Relaxed structures: Sc6Ge2PTe3

Films of Sc6Ge2PTe3 with (010) faces were cut to different thicknesses. Each has the bulk's composition, and bare surfaces. Indices refer to the conventional cell of the ordered crystal (C2/m). On the hexagonal axes of the simpler crystal in which P and Ge aren't told apart, (010) is of the type {11-20}. The in-plane lattice was held at the bulk's, and all atoms relaxed.

Sc6Ge2PTe3 (C2/m), relaxed in PBEsol:
{"group": "C2/m", "cell": {"a": 6.803, "b": 11.773, "c": 6.963, "beta": 108.97}, "sites": [["Ge", "4g", 0, 0.3335, 0], ["P", "2a", 0, 0, 0], ["Sc", "4i", 0.2437, 0.5, 0.217], ["Sc", "8j", 0.236, 0.1644, 0.2151], ["Te", "2d", 0, 0.5, 0.5], ["Te", "4h", 0, 0.1683, 0.5]]}

Sc6Ge2PTe3 (C2/m), relaxed in r2SCAN+D3(BJ)-ATM+SOC:
{"group": "C2/m", "cell": {"a": 6.861, "b": 11.88, "c": 7.02, "beta": 108.99}, "sites": [["Ge", "4g", 0, 0.3334, 0], ["P", "2a", 0, 0, 0], ["Sc", "4i", 0.2416, 0.5, 0.2151], ["Sc", "8j", 0.2363, 0.1651, 0.214], ["Te", "2d", 0, 0.5, 0.5], ["Te", "4h", 0, 0.1676, 0.5]]}

The (010) surface of Sc6Ge2PTe3 (C2/m), 5.9 Å film, relaxed in r2SCAN:
12
Lattice="7.0543 0.0022 0 -2.2457 6.5182 0 0 0 16.9644" pbc="T T F"
Te 2.404 3.26 6.331
Ge 0 0 6.401
Sc 4.978 1.686 6.708
Sc -0.17 4.835 6.708
Te 3.527 0.001 8.482
Sc 1.028 1.594 8.482
P -1.123 3.259 8.482
Sc 3.781 4.926 8.482
Sc 4.978 1.686 10.257
Sc -0.17 4.835 10.257
Ge 0 0 10.563
Te 2.404 3.26 10.633

The (010) surface of Sc6Ge2PTe3 (C2/m), 5.9 Å film, relaxed in PBEsol:
12
Lattice="6.963 0.0036 0 -2.2153 6.4323 0 0 0 16.9644" pbc="T T F"
Te 2.374 3.218 6.34
Ge 0 0 6.415
Sc 4.888 1.685 6.728
Sc -0.14 4.751 6.728
Te 3.481 0.002 8.482
Sc 1.021 1.592 8.482
P -1.108 3.216 8.482
Sc 3.727 4.844 8.482
Sc 4.888 1.685 10.236
Sc -0.14 4.751 10.236
Ge 0 0 10.549
Te 2.374 3.218 10.625

The (010) surface of Sc6Ge2PTe3 (C2/m), 5.9 Å film, relaxed in r2SCAN+D3(BJ)-ATM+SOC:
12
Lattice="7.0207 0.0023 0 -2.2349 6.4865 0 0 0 16.9644" pbc="T T F"
Te 2.393 3.244 6.328
Ge 0 0 6.398
Sc 4.949 1.682 6.707
Sc -0.163 4.807 6.707
Te 3.51 0.001 8.482
Sc 1.023 1.587 8.482
P -1.117 3.243 8.482
Sc 3.763 4.901 8.482
Sc 4.949 1.682 10.258
Sc -0.163 4.807 10.258
Ge 0 0 10.567
Te 2.393 3.244 10.637

The (010) surface of Sc6Ge2PTe3 (C2/m), 11.8 Å film, relaxed in r2SCAN:
24
Lattice="7.0543 0.0022 0 -2.2457 6.5182 0 0 0 22.857" pbc="T T F"
Te 2.404 3.26 6.258
Ge 0 0 6.364
Sc 4.963 1.653 6.761
Sc -0.155 4.867 6.761
Sc 1.005 1.587 8.338
Sc 3.803 4.933 8.338
Te 3.527 0.001 8.516
P -1.123 3.259 8.499
Ge 0 0 10.376
Te 2.404 3.26 10.4
Sc 4.962 1.728 10.509
Sc -0.154 4.793 10.509
Sc 0.969 1.533 12.348
Sc 3.839 4.987 12.348
Te 3.527 0.001 12.457
Ge -1.123 3.259 12.481
Te 2.404 3.26 14.341
P 0 0 14.358
Sc 4.926 1.674 14.519
Sc -0.117 4.846 14.519
Sc 0.968 1.608 16.096
Sc 3.841 4.912 16.096
Ge -1.123 3.259 16.493
Te 3.527 0.001 16.599

The (010) surface of Sc6Ge2PTe3 (C2/m), 11.8 Å film, relaxed in PBEsol:
24
Lattice="6.963 0.0036 0 -2.2153 6.4323 0 0 0 22.857" pbc="T T F"
Te 2.374 3.218 6.31
Ge 0 0 6.414
Sc 4.877 1.658 6.832
Sc -0.129 4.778 6.832
Sc 0.998 1.577 8.39
Sc 3.75 4.859 8.39
Te 3.481 0.002 8.577
P -1.108 3.216 8.563
Ge 0 0 10.379
Te 2.374 3.218 10.408
Sc 4.885 1.706 10.519
Sc -0.137 4.73 10.519
Sc 0.97 1.514 12.338
Sc 3.777 4.922 12.338
Te 3.481 0.002 12.449
Ge -1.108 3.216 12.478
P 0 0 14.294
Te 2.374 3.218 14.28
Sc 4.858 1.643 14.467
Sc -0.11 4.793 14.467
Sc 0.978 1.562 16.025
Sc 3.769 4.874 16.025
Ge -1.108 3.216 16.443
Te 3.481 0.002 16.547

The (010) surface of Sc6Ge2PTe3 (C2/m), 11.8 Å film, relaxed in r2SCAN+D3(BJ)-ATM+SOC:
24
Lattice="7.0207 0.0023 0 -2.2349 6.4865 0 0 0 22.857" pbc="T T F"
Te 2.393 3.244 6.268
Ge 0 0 6.373
Sc 4.934 1.648 6.772
Sc -0.148 4.84 6.772
Sc 1.001 1.579 8.352
Sc 3.785 4.91 8.352
Te 3.51 0.001 8.534
P -1.117 3.243 8.513
Ge 0 0 10.379
Te 2.393 3.244 10.403
Sc 4.936 1.719 10.511
Sc -0.151 4.769 10.511
Sc 0.967 1.526 12.346
Sc 3.819 4.963 12.346
Te 3.51 0.001 12.454
Ge -1.117 3.243 12.478
P 0 0 14.345
Te 2.393 3.244 14.323
Sc 4.902 1.666 14.505
Sc -0.116 4.823 14.505
Sc 0.97 1.597 16.085
Sc 3.816 4.892 16.085
Ge -1.117 3.243 16.484
Te 3.51 0.001 16.589

The (010) surface of Sc6Ge2PTe3 (C2/m), 17.7 Å film, relaxed in r2SCAN:
36
Lattice="7.0543 0.0022 0 -2.2457 6.5182 0 0 0 28.7496" pbc="T T F"
Te 2.404 3.26 6.231
Ge 0 0 6.323
Sc 4.963 1.655 6.706
Sc -0.154 4.865 6.706
Sc 1.001 1.577 8.311
Sc 3.808 4.943 8.311
Te 3.527 0.001 8.464
P -1.123 3.259 8.452
Ge 0 0 10.373
Sc 4.963 1.721 10.443
Te 2.404 3.26 10.379
Sc -0.154 4.8 10.443
Te 3.527 0.001 12.381
Sc 0.976 1.533 12.387
Ge -1.123 3.259 12.41
Sc 3.833 4.987 12.387
P 0 0 14.375
Sc 4.951 1.678 14.375
Te 2.404 3.26 14.375
Sc -0.142 4.842 14.375
Ge -1.123 3.259 16.339
Te 3.527 0.001 16.368
Sc 0.976 1.533 16.363
Sc 3.833 4.987 16.363
Sc 4.963 1.721 18.307
Sc -0.154 4.8 18.307
Ge 0 0 18.376
Te 2.404 3.26 18.371
Te 3.527 0.001 20.286
P -1.123 3.259 20.298
Sc 1.001 1.577 20.439
Sc 3.808 4.943 20.439
Sc 4.963 1.655 22.044
Sc -0.154 4.865 22.044
Ge 0 0 22.426
Te 2.404 3.26 22.518

The (010) surface of Sc6Ge2PTe3 (C2/m), 17.7 Å film, relaxed in PBEsol:
36
Lattice="6.963 0.0036 0 -2.2153 6.4323 0 0 0 28.7496" pbc="T T F"
Te 2.374 3.218 6.324
Ge 0 0 6.403
Sc 4.877 1.661 6.81
Sc -0.129 4.775 6.81
Sc 0.99 1.564 8.408
Sc 3.758 4.872 8.408
Te 3.481 0.002 8.556
P -1.108 3.216 8.552
Ge 0 0 10.425
Te 2.374 3.218 10.434
Sc 4.884 1.699 10.493
Sc -0.137 4.736 10.493
Te 3.481 0.002 12.405
Sc 0.973 1.512 12.425
Ge -1.108 3.216 12.443
Sc 3.774 4.924 12.425
P 0 0 14.375
Sc 4.877 1.64 14.375
Te 2.374 3.218 14.375
Sc -0.129 4.796 14.375
Te 3.481 0.002 16.344
Sc 0.973 1.512 16.325
Ge -1.108 3.216 16.307
Sc 3.774 4.924 16.325
Ge 0 0 18.325
Sc 4.884 1.699 18.257
Te 2.374 3.218 18.316
Sc -0.137 4.736 18.257
Te 3.481 0.002 20.194
P -1.108 3.216 20.198
Sc 0.99 1.564 20.342
Sc 3.758 4.872 20.342
Sc 4.877 1.661 21.94
Sc -0.129 4.775 21.94
Ge 0 0 22.347
Te 2.374 3.218 22.426

The (010) surface of Sc6Ge2PTe3 (C2/m), 17.7 Å film, relaxed in r2SCAN+D3(BJ)-ATM+SOC:
36
Lattice="7.0207 0.0023 0 -2.2349 6.4865 0 0 0 28.7496" pbc="T T F"
Ge 0 0 6.345
Te 2.393 3.244 6.255
Sc 4.934 1.652 6.73
Sc -0.148 4.837 6.73
Sc 0.996 1.57 8.34
Sc 3.79 4.919 8.34
Te 3.51 0.001 8.491
P -1.117 3.243 8.479
Ge 0 0 10.39
Te 2.393 3.244 10.397
Sc 4.936 1.712 10.459
Sc -0.15 4.777 10.459
Te 3.51 0.001 12.391
Sc 0.973 1.526 12.397
Ge -1.117 3.243 12.419
Sc 3.813 4.963 12.397
P 0 0 14.375
Sc 4.926 1.669 14.375
Te 2.393 3.244 14.375
Sc -0.14 4.82 14.375
Ge -1.117 3.243 16.33
Te 3.51 0.001 16.359
Sc 0.973 1.526 16.353
Sc 3.813 4.963 16.353
Sc 4.936 1.712 18.291
Sc -0.15 4.777 18.291
Ge 0 0 18.359
Te 2.393 3.244 18.353
Te 3.51 0.001 20.258
P -1.117 3.243 20.27
Sc 0.996 1.57 20.41
Sc 3.79 4.919 20.41
Sc 4.934 1.652 22.02
Sc -0.148 4.837 22.02
Ge 0 0 22.405
Te 2.393 3.244 22.495
